Relaxed structures: Zn5SSe3Te

One point defect at a time was put into Zn5SSe3Te: Te-on-Zn antisite (next to 2 S, 1 Se and 1 Te); Se vacancy (site 3 of 3). The perfect cell has 30 atoms. Its lattice was held, and the atoms relaxed.

Zn5SSe3Te (P1), relaxed in r2SCAN (VASP):
30
Lattice="-1.5449 -4.0351 5.472 1.5449 -8.0701 -5.472 10.473 2.0175 0.0127" pbc="T T T"
Zn 1.589 -8.072 -5.256
Se 9.662 -6.054 -4.645
S 3.169 -8.068 -3.525
Zn 9.175 -4.037 -3.328
Se 6.888 -8.071 -2.483
Se 6.888 -4.036 -2.483
Zn 2.87 -6.05 -2.286
Te 0.419 -10.089 -1.364
Te 0.419 -6.054 -1.364
Te 0.419 -2.019 -1.364
Zn 6.606 -6.054 -1.102
Zn 6.606 -2.019 -1.102
Se 4.281 -10.086 -0.276
Se 4.281 -6.051 -0.276
Se 4.281 -2.015 -0.276
Zn 0.044 -8.072 0.216
Zn 0.044 -4.037 0.216
Se 8.117 -6.054 0.827
Se 8.117 -2.019 0.827
Zn 3.8 -8.068 1.058
Zn 3.8 -4.032 1.058
Zn 3.8 0.003 1.058
S 1.624 -8.068 1.947
S 1.624 -4.033 1.947
Zn 7.631 -4.037 2.144
Zn 7.631 -0.002 2.144
Se 5.343 -4.036 2.989
Zn 1.325 -6.05 3.186
Zn 1.325 -2.015 3.186
Zn 5.061 -2.019 4.37

Zn5SSe3Te (P1), relaxed in PBEsol (VASP):
30
Lattice="-1.5373 -4.0132 5.4406 1.5373 -8.0263 -5.4406 10.4182 2.0066 0.0117" pbc="T T T"
Zn 1.583 -8.027 -5.225
Se 9.617 -6.019 -4.619
S 3.15 -8.028 -3.501
Zn 9.129 -4.012 -3.31
Se 6.851 -8.025 -2.471
Se 6.851 -4.011 -2.471
Zn 2.855 -6.023 -2.274
Te 0.418 -10.033 -1.357
Te 0.418 -6.02 -1.357
Te 0.418 -2.007 -1.357
Zn 6.572 -6.018 -1.097
Zn 6.572 -2.005 -1.097
Se 4.26 -10.033 -0.273
Se 4.26 -6.019 -0.274
Se 4.26 -2.006 -0.273
Zn 0.045 -8.027 0.216
Zn 0.045 -4.014 0.216
Se 8.079 -6.019 0.822
Se 8.079 -2.005 0.822
Zn 3.773 -8.026 1.051
Zn 3.773 -4.013 1.051
Zn 3.773 0 1.051
S 1.613 -8.028 1.939
S 1.613 -4.015 1.939
Zn 7.591 -4.012 2.131
Zn 7.591 0.001 2.131
Se 5.313 -4.011 2.97
Zn 1.317 -6.023 3.167
Zn 1.317 -2.009 3.167
Zn 5.035 -2.005 4.344

A neutral Te-on-Zn antisite (next to 2 S, 1 Se and 1 Te) in Zn5SSe3Te (P1), 30-atom cell, relaxed in r2SCAN (VASP):
30
Lattice="-1.5449 -4.0351 5.472 1.5449 -8.0701 -5.472 10.473 2.0175 0.0127" pbc="T T T"
Zn 1.494 -8.139 -5.26
Se 9.615 -6.066 -4.585
S 3.202 -8.471 -3.685
Zn 9.169 -8.075 -3.253
Zn 9.172 -4.037 -3.24
Te 3.52 -6.03 -2.683
Se 6.868 -4.018 -2.498
Se 6.884 -8.083 -2.431
Te 10.824 -0.034 -1.363
Te 0.385 -10.089 -1.251
Te 10.819 -4.015 -1.305
Zn 6.703 -6.024 -1.113
Zn 6.615 -2.025 -1.109
Se 4.287 -10.12 -0.272
Se 4.302 -2.035 -0.299
Se 4.402 -5.994 -0.189
Zn 10.396 -5.969 0.22
Zn 10.405 -2.055 0.232
Se 8.067 -6.08 0.88
Se 8.041 -1.985 0.868
Zn 3.823 -8.104 1.042
Zn 3.716 -3.946 1.105
Zn 3.871 -0.051 1.069
S 1.654 -7.673 1.773
S 1.551 -4.024 1.938
Zn 7.596 -4.033 2.12
Se 5.309 -4.039 2.984
Zn 1.259 -5.916 3.262
Zn 1.257 -2.141 3.274
Zn 5.068 -2.041 4.394

A neutral Te-on-Zn antisite (next to 2 S, 1 Se and 1 Te) in Zn5SSe3Te (P1), 30-atom cell, relaxed in PBEsol (VASP):
30
Lattice="-1.5373 -4.0132 5.4406 1.5373 -8.0263 -5.4406 10.4182 2.0066 0.0117" pbc="T T T"
Zn 1.489 -8.096 -5.22
Se 9.568 -6.035 -4.553
S 3.184 -8.429 -3.658
Zn 9.126 -8.028 -3.22
Zn 9.135 -4.019 -3.218
Te 3.513 -5.987 -2.701
Se 6.84 -3.99 -2.484
Se 6.844 -8.038 -2.413
Te 10.763 -0.035 -1.351
Te 0.404 -5.999 -1.336
Te 0.385 -10.031 -1.232
Zn 6.656 -5.985 -1.11
Zn 6.581 -2.007 -1.101
Se 4.265 -10.073 -0.267
Se 4.279 -2.032 -0.294
Se 4.369 -5.97 -0.194
Zn 10.333 -5.917 0.212
Zn 10.346 -2.057 0.222
Se 8.022 -6.042 0.874
Se 8.003 -1.973 0.865
Zn 3.799 -8.066 1.041
Zn 3.683 -3.941 1.095
Zn 3.847 -0.058 1.066
S 1.638 -7.613 1.75
S 1.529 -4.006 1.923
Zn 7.55 -4.009 2.113
Se 5.273 -4.015 2.964
Zn 1.248 -5.885 3.25
Zn 1.25 -2.137 3.257
Zn 5.043 -2.029 4.375

A neutral Se vacancy (site 3 of 3) in Zn5SSe3Te (P1), 30-atom cell, relaxed in r2SCAN (VASP):
29
Lattice="-1.5449 -4.0351 5.472 1.5449 -8.0701 -5.472 10.473 2.0175 0.0127" pbc="T T T"
Zn 5.417 -8.045 -4.392
Zn 9.075 -4.469 -3.903
S 3.234 -8.038 -3.463
Se 6.915 -3.983 -2.574
Se 6.85 -8.054 -2.399
Zn 2.792 -5.961 -2.231
Te 10.736 -4.077 -1.598
Te 0.429 -9.998 -1.391
Te 10.847 -0.042 -1.35
Zn 6.591 -1.972 -1.2
Zn 6.6 -5.93 -1.148
Zn 6.807 -9.814 -0.429
Se 4.265 -10.065 -0.266
Se 4.26 -5.992 -0.265
Se 4.288 -2.01 -0.257
Zn 0.554 0.022 0.059
Zn -0.048 -7.932 0.198
Zn 0.046 -4.153 0.152
Se 8.055 -6.074 0.816
Se 8.107 -2.094 0.778
Zn 3.752 -8.045 1.052
Zn 3.855 -4.003 1.167
S 1.559 -8.026 1.911
S 1.604 -4.066 1.922
Zn 7.516 -4.092 2.145
Zn 7.508 -0.435 2.375
Zn 1.328 -6.061 3.21
Se 5.334 -3.845 3.172
Zn 1.382 -2.042 3.154

A neutral Se vacancy (site 3 of 3) in Zn5SSe3Te (P1), 30-atom cell, relaxed in PBEsol (VASP):
29
Lattice="-1.5373 -4.0132 5.4406 1.5373 -8.0263 -5.4406 10.4182 2.0066 0.0117" pbc="T T T"
Zn 5.38 -8.003 -4.375
Zn 9.038 -4.472 -3.885
S 3.215 -8 -3.433
Se 6.896 -3.963 -2.566
Se 6.803 -8.013 -2.378
Zn 2.778 -5.939 -2.223
Te 10.671 -4.055 -1.601
Te 0.429 -9.932 -1.379
Te 10.787 -0.038 -1.346
Zn 6.569 -1.959 -1.192
Zn 6.566 -5.892 -1.135
Zn 6.789 -9.787 -0.458
Se 4.257 -10.008 -0.264
Se 4.239 -5.956 -0.259
Se 4.272 -1.999 -0.263
Zn 0.051 -4.127 0.145
Zn 0.521 0.029 0.074
Zn -0.051 -7.885 0.202
Se 8.011 -6.056 0.824
Se 8.071 -2.084 0.774
Zn 3.728 -7.998 1.05
Zn 3.834 -3.971 1.159
S 1.548 -7.985 1.904
S 1.596 -4.046 1.908
Zn 7.475 -4.07 2.134
Zn 7.471 -0.402 2.35
Zn 1.373 -2.045 3.142
Zn 1.31 -6.026 3.188
Se 5.303 -3.806 3.165
